Relaxed structures: CdNiSe2

Biaxial strain was applied to CdNiSe2 in the (0001) plane. Positive strain is tensile. Indices refer to the conventional cell of the ordered crystal (R3m). The atoms and the rest of the lattice relaxed, so that the only stress is the imposed one.

CdNiSe2 (R3m), -0.8% biaxial strain in the (0001) plane, spin-polarized, relaxed in PBE (VASP):
{"group": "R3m", "cell": {"a": 4.046, "c": 20.185}, "sites": [["Cd", "3a", 0, 0, 0.9946], ["Ni", "3a", 0, 0, 0.5044], ["Se", "3a", 0, 0, 0.388], ["Se", "3a", 0, 0, 0.8631]]}

CdNiSe2 (R3m), +0.8% biaxial strain in the (0001) plane, spin-polarized, relaxed in PBE (VASP):
{"group": "R3m", "cell": {"a": 4.111, "c": 19.899}, "sites": [["Cd", "3a", 0, 0, 0.0043], ["Ni", "3a", 0, 0, 0.4946], ["Se", "3a", 0, 0, 0.138], ["Se", "3a", 0, 0, 0.6131]]}

CdNiSe2 (R3m), +1.6% biaxial strain in the (0001) plane, spin-polarized, relaxed in PBE (VASP):
{"group": "R3m", "cell": {"a": 4.144, "c": 19.777}, "sites": [["Cd", "3a", 0, 0, 0.9963], ["Ni", "3a", 0, 0, 0.5057], ["Se", "3a", 0, 0, 0.3864], ["Se", "3a", 0, 0, 0.8616]]}

CdNiSe2 (R3m), +1.6% biaxial strain in the (0001) plane, other dimensions held, spin-polarized, relaxed in PBE (VASP):
{"group": "R3m", "cell": {"a": 4.144, "c": 20.033}, "sites": [["Cd", "3a", 0, 0, 0.9962], ["Ni", "3a", 0, 0, 0.5049], ["Se", "3a", 0, 0, 0.3866], ["Se", "3a", 0, 0, 0.8623]]}
